Relaxed structures: MnNi5Zn6

In MnNi5Zn6, every Zn atom was replaced by Cu or Ag. Each began in the structure of MnNi5Zn6, and the atoms and the lattice relaxed within its symmetry.

MnNi5Zn6 (Immm), spin-polarized, relaxed in r2SCAN:
{"group": "Immm", "cell": {"a": 3.814, "b": 6.598, "c": 11.412}, "sites": [["Mn", "2a", 0, 0, 0], ["Ni", "2d", 0, 0.5, 0], ["Ni", "4i", 0, 0, 0.328], ["Ni", "4j", 0, 0.5, 0.342], ["Zn", "4h", 0, 0.231, 0.5], ["Zn", "8l", 0, 0.2608, 0.1711]]}

MnNi5Ag6 (Immm), spin-polarized, relaxed in r2SCAN:
{"group": "Immm", "cell": {"a": 3.875, "b": 7.577, "c": 11.575}, "sites": [["Ag", "4h", 0, 0.2387, 0.5], ["Ag", "8l", 0, 0.2561, 0.1683], ["Mn", "2a", 0, 0, 0], ["Ni", "2d", 0, 0.5, 0], ["Ni", "4i", 0, 0, 0.3293], ["Ni", "4j", 0, 0.5, 0.3374]]}

MnNi5Ag6 (Immm), held on the lattice of MnNi5Zn6, spin-polarized, relaxed in PBEsol:
{"group": "Immm", "cell": {"a": 3.776, "b": 6.613, "c": 11.289}, "sites": [["Ag", "4h", 0, 0.2392, 0.5], ["Ag", "8l", 0, 0.2555, 0.1682], ["Mn", "2a", 0, 0, 0], ["Ni", "2d", 0, 0.5, 0], ["Ni", "4i", 0, 0, 0.3296], ["Ni", "4j", 0, 0.5, 0.3393]]}
